Cubic SrNi3Sn4O12 from first principles

The starting structure is that of CaCu3Sn4O12 (Im-3), with Cu replaced by Ni, and Ca replaced by Sr.

Method
VASP relaxed the atoms and the lattice in PBE+U, with PBE PAW potentials (O, Ni_pv, Sr_sv, Sn_d), a 520 eV cutoff, Gaussian smearing of 0.05 eV, U = 6.2 eV on Ni d and 4×4×4 k-points along the computed cell's own vectors. r2SCAN was run once at that geometry, with no U, from the same starting spins. The spins are collinear and spin–orbit coupling is left out, so no moment has an orbital part. An atom's moment is the part within a sphere round it, so the atoms' moments needn't add up to the cell's. In a test, such moments on V to Ni lay typically 0.2 to 0.4 μB from measured ordered moments. In a test, a search of spin orders like the one below ended with antiparallel spins for three in four known antiferromagnets, and with parallel ones for seven in eight ferromagnets.

Computing times, on virtual CPUs of a shared Intel Xeon server
Method | k-points | Work | Runs | Total CPU time
PBE+U (VASP) | 4×4×4 | 1 cell of 20 atoms, relaxed | 3 | 85 min
r2SCAN (VASP) | 4×4×4 | 1 cell of 20 atoms, fixed geometry | 1 | 29 min
A total includes any relaxation, mostly from another method's geometry, and further runs for band edges, spin states, other properties or references, whose cells and meshes can differ.

The PBE+U formation energy is against the pure elements, each relaxed by the same method but with no U on Ni. It includes the fitted corrections of Wang et al. (2021) that the Materials Project uses: −0.687 eV for each O and −2.541 eV for each Ni. In a test on known compounds, such values lay typically 0.05 eV per atom from measured enthalpies, and over 0.18 in one case of ten. It doesn't show whether the crystal is stable against other compounds.

Structure
The crystal is cubic (Im-3). Its 20-atom cell in fractional coordinates:
a, b, c = 6.775, 6.775, 6.775 Å; α, β, γ = 109.47°, 109.47°, 109.47°
O 0.3092 0.1322 0.8231
O 0.6908 0.8678 0.1769
O 0.6908 0.5139 0.8231
O 0.4861 0.1769 0.3092
O 0.1769 0.3092 0.4861
O 0.8231 0.3092 0.1322
O 0.8678 0.1769 0.6908
O 0.8231 0.6908 0.5139
O 0.3092 0.4861 0.1769
O 0.5139 0.8231 0.6908
O 0.1769 0.6908 0.8678
O 0.1322 0.8231 0.3092
Ni 0.5 0 0.5
Ni 0.5 0.5 0
Ni 0 0.5 0.5
Sr 0 0 0
Sn 0.5 0.5 0.5
Sn 0.5 0 0
Sn 0 0.5 0
Sn 0 0 0.5

Spin moments in μB, in the same order of atoms:
PBE+U: 0.04 0.04 0.04 0.04 0.04 0.04 0.04 0.04 0.04 0.04 0.04 0.04 1.79 1.79 1.79 0.00 0.00 0.00 0.00 0.00
r2SCAN: 0.06 0.06 0.06 0.06 0.06 0.06 0.06 0.06 0.06 0.06 0.06 0.06 1.69 1.69 1.69 0.00 0.00 0.00 0.00 0.00

Results
Net spin moment of the 20-atom cell: PBE+U gives 6.00 μB, r2SCAN gives 6.00 μB
Formation energy: PBE+U gives −1.910 eV/atom
Volume: PBE+U gives 11.97 Å³ per atom

In PBE+U the state given has parallel spins, and a gap at the computed k-points. Its spins started with sizes of 3 μB on Ni. The crystal was first relaxed from a start with parallel spins, and one other pattern of signs was then tried at that geometry. The first state is the one given. The other had antiparallel spins that don't cancel, with a net moment of 2.00 μB for this cell, and lay within 1 meV per atom of Ni of it, above or below. So small a difference leaves the true order open. The relaxation kept the symmetry of the atoms and their starting spins. Any distortions of under 0.02 Å were then averaged out.